Trigonal Pb2In2STe4 from first principles

Pb2In2STe4 was derived from Ge2Bi2STe4 (R3m; itself made from Ge2Bi2Te5 by substitution) by replacing Ge by Pb, then replacing Bi by In.

Structure relaxed by r2SCAN+rVV10 in our DFT code. Relaxed separately: rVV10 (our DFT code).

Computing times, on virtual CPUs of a shared AMD EPYC server
Method | k-points | One run
r2SCAN+rVV10 (our DFT code) | 7×7×7 | 3 min on 2 CPUs
rVV10 (our DFT code) | 7×7×7 | 93 s on 1 CPU
r2SCAN (our DFT code) | 7×7×7 | 1.9 min on 1 CPU
TASK (VASP) | 7×7×7 | not given
HSE06 (VASP) | 4×4×4 | not given
One run is the wall time to compute the 9-atom cell from scratch, at fixed geometry with those k-points, plus any analysis of its bands, orbitals and charges, which differs between methods.

The formation energy's elemental references include the S8 molecule. The density of states is a broadened average over interpolated bands, and can be 20% or more from the value at the Fermi level itself.

data_Pb2In2STe4
_symmetry_space_group_name_H-M 'R3m'
_symmetry_Int_Tables_number 160
_cell_length_a 4.286
_cell_length_b 4.286
_cell_length_c 52.887
_cell_angle_alpha 90
_cell_angle_beta 90
_cell_angle_gamma 120
loop_
_atom_site_label
_atom_site_fract_x
_atom_site_fract_y
_atom_site_fract_z
S1 0 0 0.6096
Pb1 0 0 0.9194
Pb2 0 0 0.505
Te1 0 0 0.3936
Te2 0 0 0.2046
Te3 0 0 0.7913
Te4 0 0 0.9941
In1 0 0 0.0944
In2 0 0 0.6879

Property | r2SCAN+rVV10 | rVV10
Formation energy (eV/atom) | −0.423 | −0.320
Volume per atom (Å³) | 31.16 | 32.66
Bulk modulus (GPa) | n/a | 35
Density of states at E_F (states/eV per atom) | 0.22 | 0.27
Shear modulus (GPa) | n/a | 11
Highest phonon at Γ (cm⁻¹) | 212 | 193

It has no band gap in r2SCAN+rVV10, and the states at the Fermi level are mainly Te p and S p.

At 0 K, r2SCAN+rVV10 finds no imaginary vibration at the zone centre.